Crystal record: LiSiGeAs3 (Cc)

This crystal was derived from CuGe2As3 (Imm2) by replacing Cu by Li, then replacing 50% of the Ge by Si in an ordered pattern.

How was it computed?
r2SCAN: meta-GGA DFT (our DFT code), gave the structure
HSE06: hybrid DFT (our DFT code), relaxed for itself
PBEsol: plane-wave DFT (our DFT code), relaxed for itself

Computing times, on virtual CPUs of a shared AMD EPYC server
Method | k-points | One run
r2SCAN (our DFT code) | 5×5×5 | 2.5 min on 1 CPU
PBEsol (our DFT code) | 5×5×5 | 1.9 min on 1 CPU
r2SCAN+D3(BJ) (GPAW) | 5×5×5 | not given
HSE06 (our DFT code) | 5×5×5 | 2.3 min on 6 CPUs
HISS+SOC (our DFT code) | 5×5×5 | 8.6 min on 16 CPUs
One run is the wall time to compute the 12-atom cell from scratch, at fixed geometry with those k-points, plus any analysis of its bands, orbitals and charges, which differs between methods.

The density of states is a broadened average over interpolated bands, and can be 20% or more from the value at the Fermi level itself.

Where are the atoms?
The crystal is monoclinic (Cc). Its primitive cell in POSCAR format:
LiSiGeAs3
1.0
1.9416 -5.9315 2.8993
-1.9416 -5.9315 -2.8993
3.8781 0 -5.7953
Li Si Ge As
2 2 2 6
Direct
0.0003 0.0008 0.003
0.4992 0.4997 0.503
0.8193 0.8428 0.5111
0.6572 0.6807 0.0111
0.3253 0.3533 0.0123
0.1467 0.1747 0.5123
0.3884 0.6315 0.1244
0.8685 0.1116 0.6244
0.0289 0.3115 0.1283
0.5408 0.7991 0.6389
0.7009 0.9592 0.1389
0.1885 0.4711 0.6283

What does the calculation predict?
Band gap (eV): r2SCAN gives 0.09, HSE06 gives 0.45, PBEsol gives 0.00
Formation energy (eV/atom): r2SCAN gives −0.238, HSE06 gives −0.228, PBEsol gives −0.145
Volume per atom (Å³): r2SCAN gives 22.24, HSE06 gives 22.17, PBEsol gives 22.05
Bulk modulus (GPa): r2SCAN gives 53, PBEsol gives 50
Density of states within 0.4 eV of E_F (states/eV per atom): PBEsol gives 0.11
Shear modulus (GPa): r2SCAN gives 29, PBEsol gives 23

The hybrid HISS+SOC in our DFT code disagrees on the band gap, giving 0.75 eV. rMS-RPBEl in the program VASP has no result, as its relaxation didn't settle in 14 steps.

What is known of its stability?
At 0 K, PBEsol finds no imaginary vibration at the zone centre.